Computed properties of Sn4S2SeTe (I-4m2)

Sn4S2SeTe was built from Ge4S2SeTe (I-4m2; itself made from GeSe by substitution) by replacing Ge by Sn.

How was it computed?
r2SCAN: meta-GGA DFT (VASP), gave the structure
MACE-MPA-0: machine-learned potential, relaxed for itself

Computing times, on virtual CPUs of a shared server
Method | k-points | One run
r2SCAN (VASP) | 9×9×9 | 2.9 min on 8 CPUs
MACE-MPA-0 | n/a | under 1 s on 1 CPU
One run is the wall time to compute the 8-atom cell from scratch, at fixed geometry with those k-points, plus any analysis of its bands, orbitals and charges, which differs between methods.

A machine-learned potential finds that this structure, once disturbed, distorts and gains at least 16 meV per atom. The formation energy's elemental references include the S8 molecule.

Where are the atoms?
The crystal is tetragonal (I-4m2). Its primitive cell in fractional coordinates:
a, b, c = 7.356, 7.356, 7.356 Å; α, β, γ = 131.49°, 131.49°, 71.04°
S 0 0 0
S 0.75 0.25 0.5
Sn 0.2426 0.2426 0
Sn 0.986 0.486 0.5
Sn 0.7574 0.7574 0
Sn 0.514 0.014 0.5
Se 0.5 0.5 0
Te 0.25 0.75 0.5

What does the calculation predict?
Formation energy (eV/atom): r2SCAN gives −0.317, MACE-MPA-0 gives −0.358
Volume per atom (Å³): r2SCAN gives 27.33, MACE-MPA-0 gives 27.78

It has no band gap in r2SCAN.

What is known of its stability?
At 0 K, MACE-MPA-0 finds it unstable, with imaginary vibration at the zone centre (down to 95i cm⁻¹).